Relaxed structures: PbTe

Films of PbTe with (110) faces were cut to different thicknesses. Each has the bulk's composition, and bare surfaces. The in-plane lattice was held at the bulk's, and all atoms relaxed.

The (110) surface of PbTe (Fm-3m), 4.6 Å film, relaxed in PBEsol (GPAW):
4
Lattice="4.5463 0 0 0 6.4294 0 0 0 15.2782" pbc="T T F"
Te 2.273 0 6.448
Pb 2.273 3.215 6.863
Pb 0 0 8.415
Te 0 3.215 8.83

The (110) surface of PbTe (Fm-3m), 9.1 Å film, relaxed in PBEsol (GPAW):
8
Lattice="4.5463 0 0 0 6.4294 0 0 0 19.8345" pbc="T T F"
Te 2.273 0 6.378
Pb 2.273 3.215 6.816
Pb 0 0 8.395
Te 0 3.215 8.812
Te 2.273 0 11.022
Pb 2.273 3.215 11.439
Pb 0 0 13.019
Te 0 3.215 13.457

The (110) surface of PbTe (Fm-3m), 13.7 Å film, relaxed in PBEsol (GPAW):
12
Lattice="4.5463 0 0 0 6.4294 0 0 0 24.3909" pbc="T T F"
Te 2.273 0 6.379
Pb 2.273 3.215 6.787
Pb 0 0 8.422
Te 0 3.215 8.798
Te 2.273 0 10.976
Pb 2.273 3.215 11.336
Pb 0 0 13.055
Te 0 3.215 13.415
Te 2.273 0 15.593
Pb 2.273 3.215 15.969
Pb 0 0 17.604
Te 0 3.215 18.012

The (110) surface of PbTe (Fm-3m), 18.2 Å film, relaxed in PBEsol (GPAW):
16
Lattice="4.5463 0 0 0 6.4294 0 0 0 28.9473" pbc="T T F"
Te 2.273 0 6.392
Pb 2.273 3.215 6.776
Pb 0 0 8.446
Te 0 3.215 8.793
Te 2.273 0 10.98
Pb 2.273 3.215 11.288
Pb 0 0 13.1
Te 0 3.215 13.399
Te 2.273 0 15.549
Pb 2.273 3.215 15.847
Pb 0 0 17.659
Te 0 3.215 17.967
Te 2.273 0 20.155
Pb 2.273 3.215 20.501
Pb 0 0 22.171
Te 0 3.215 22.556
